Crystal record: LuHf2B6 (R-3m)

LuHf2B6 was modelled from LuB2 (P6/mmm) by replacing 66.7% of the Lu by Hf in an ordered pattern.

VASP relaxed the cell in PBEsol, with PBE PAW potentials (B, Lu, Hf_pv), a 520 eV cutoff, Gaussian smearing of 0.1 eV. A copy was also relaxed with the machine-learned potential PET-OMAD-S.

Computing times, on virtual CPUs of a shared server
Method | k-points | One run
PBEsol (VASP) | 8×8×8 | 1.7 min on 1 CPU
PET-OMAD-S | n/a | under 1 s on 1 CPU
One run is the wall time to compute the 9-atom cell from scratch, at fixed geometry with those k-points, plus any analysis of its bands, orbitals and charges, which differs between methods.

The thermal expansion is from quasi-harmonic theory to first order, for the perfect crystal. Against 85 measured crystals, PBEsol's mean coefficient was typically 8% off in insulators and 12% in metals, mostly too low, and one time in ten a quarter off or more. The phonons were computed in supercells, with k-meshes of their own and a smearing of 0.3 eV. The learned potential's expansion is only a rough guide: typically 10% off PBEsol's, and at times a third or more. A metal's electrons add a small part, which the learned potential leaves out. The heat capacity is that of harmonic phonons and any free electrons at the static lattice, with the work of expansion. Against 97 measured crystals, PBEsol's heat capacity was typically 1.5% off, and one time in ten 5% or more.

The crystal is trigonal (R-3m). Its primitive cell in extended XYZ format, in Å:
9
Lattice="3.1535 0 3.5043 -1.5768 2.7311 3.5043 -1.5768 -2.7311 3.5043" pbc="T T T"
B 0.008 -1.825 5.256
B 1.577 0.919 5.256
B -1.585 0.906 5.256
B -1.585 -0.906 5.256
B 0.008 1.825 5.256
B 1.577 -0.919 5.256
Hf 0 0 10.511
Hf 0 0 7.011
Lu 0 0 3.504

Formation energy (eV/atom): PBEsol gives −0.988, PET-OMAD-S gives −0.907
Volume per atom (Å³): PBEsol gives 10.06, PET-OMAD-S gives 10.05
Mean linear thermal expansion coefficient at 300 K (10⁻⁶/K): PBEsol gives 5.05, PET-OMAD-S gives 5.82
Heat capacity at constant pressure at 300 K (J/(K·mol of atoms)): PBEsol gives 16.6, PET-OMAD-S gives 17.2

It has no band gap in PBEsol.

At 0 K, PBEsol finds no imaginary vibration at the zone centre. Its PBEsol energy of mixing from LuB2 and HfB2 in the P6/mmm structure is −11 meV/atom.